Relaxed structures: PtNiGeSi

In PtNiGeSi, one Pt atom in 8 was replaced by Ga, Ag or Pb. All runs used one cell of 32 atoms, in which the atoms and the lattice relaxed.

PtNiGeSi (Pmn21), relaxed in PBEsol:
{"group": "Pmn2_1", "cell": {"a": 3.519, "b": 5.488, "c": 5.832}, "sites": [["Ge", "2a", 0, 0.9355, 0.419], ["Ni", "2a", 0, 0.7457, 0.8083], ["Pt", "2a", 0, 0.2749, 0.685], ["Si", "2a", 0, 0.4252, 0.0877]]}

Ga substituting for Pt in PtNiGeSi (Pmn21), 1 in 8, relaxed in PBEsol:
32
Lattice="0 5.5435 5.7845 0 -5.5673 5.8068 7.0302 -5.5554 0.0112" pbc="T T T"
Si 3.543 -3.211 0.523
Pt 1.762 -1.598 1.045
Ni 5.32 -4.08 1.847
Ge 0 -0.444 2.462
Si 1.762 -2.43 3.404
Si 5.139 -2.229 3.406
Ga 0 1.73 3.732
Pt 3.568 -4.034 4
Ni 3.577 -6.974 4.712
Ni 0 -1.483 4.679
Ni 3.453 -1.419 4.701
Ni 0 4.003 4.66
Ge 5.394 -5.209 5.302
Ge 1.637 0.347 5.291
Ge 1.792 -5.214 5.378
Ge 5.238 0.342 5.367
Si 0 -3.196 6.317
Si 3.488 -3.223 6.318
Si 0 2.275 6.337
Pt 5.268 -1.61 6.841
Pt 5.271 -7.073 6.879
Pt 1.759 -1.517 6.868
Ni 5.248 -4.194 7.609
Ni 1.71 -4.092 7.642
Ni 1.782 1.362 7.598
Ge 3.46 -5.898 8.212
Ge 3.57 -0.343 8.201
Ge 0 -0.386 8.264
Si 5.269 -2.442 9.199
Si 1.891 -2.241 9.202
Pt 3.462 -4.046 9.796
Pt 0 1.479 9.804

Ag substituting for Pt in PtNiGeSi (Pmn21), 1 in 8, relaxed in PBEsol:
32
Lattice="0 5.5303 5.8485 0 -5.5337 5.8518 7.0029 -5.532 0.0016" pbc="T T T"
Si 3.508 -3.184 0.505
Pt 1.766 -1.53 1.065
Ni 5.258 -4.126 1.785
Ge 0 -0.408 2.433
Si 1.759 -2.372 3.433
Si 5.193 -2.272 3.427
Ag 0 1.553 3.921
Pt 3.572 -4.009 4.018
Ni 3.534 -6.939 4.738
Ni 0 -1.42 4.719
Ni 3.469 -1.407 4.737
Ni 0 4.08 4.717
Ge 1.779 -5.181 5.37
Ge 5.291 -5.187 5.424
Ge 1.712 0.345 5.422
Ge 5.224 0.351 5.368
Si 0 -3.194 6.356
Si 3.495 -3.186 6.355
Si 0 2.353 6.411
Pt 5.255 -7.07 6.94
Pt 1.748 -1.538 6.939
Pt 5.237 -1.532 6.915
Ni 1.745 -4.128 7.635
Ni 5.228 -4.12 7.681
Ni 1.775 1.412 7.679
Ge 3.484 -5.875 8.307
Ge 0 -0.362 8.323
Ge 3.519 -0.343 8.306
Si 5.244 -2.374 9.283
Si 1.81 -2.274 9.277
Pt 3.431 -4.01 9.868
Pt 0 1.507 9.869

Pb substituting for Pt in PtNiGeSi (Pmn21), 1 in 8, relaxed in PBEsol:
32
Lattice="0 5.6658 5.8682 0 -5.6382 5.842 7.0403 -5.652 -0.0131" pbc="T T T"
Si 3.532 -3.253 0.473
Pt 1.836 -1.562 1.021
Ni 5.246 -4.229 1.73
Ge 0 -0.61 2.394
Si 1.766 -2.436 3.427
Si 5.092 -2.169 3.441
Pb 0 1.607 3.865
Pt 3.585 -4.036 3.998
Ni 3.645 -7.066 4.744
Ni 0 -1.531 4.704
Ni 0 4.164 4.735
Ni 3.395 -1.414 4.757
Ge 1.8 -5.279 5.336
Ge 5.24 0.373 5.35
Ge 5.227 -5.298 5.521
Ge 1.813 0.354 5.534
Si 0 -3.282 6.321
Si 3.508 -3.24 6.328
Si 0 2.483 6.59
Pt 5.303 -7.275 6.936
Pt 1.737 -1.623 6.949
Pt 5.204 -1.548 6.876
Ni 1.794 -4.216 7.585
Ni 5.219 -4.144 7.681
Ni 1.821 1.508 7.695
Ge 3.501 -5.939 8.296
Ge 0 -0.376 8.329
Ge 3.539 -0.287 8.309
Si 5.274 -2.422 9.282
Si 1.949 -2.155 9.296
Pt 0 1.536 9.847
Pt 3.455 -4.023 9.854
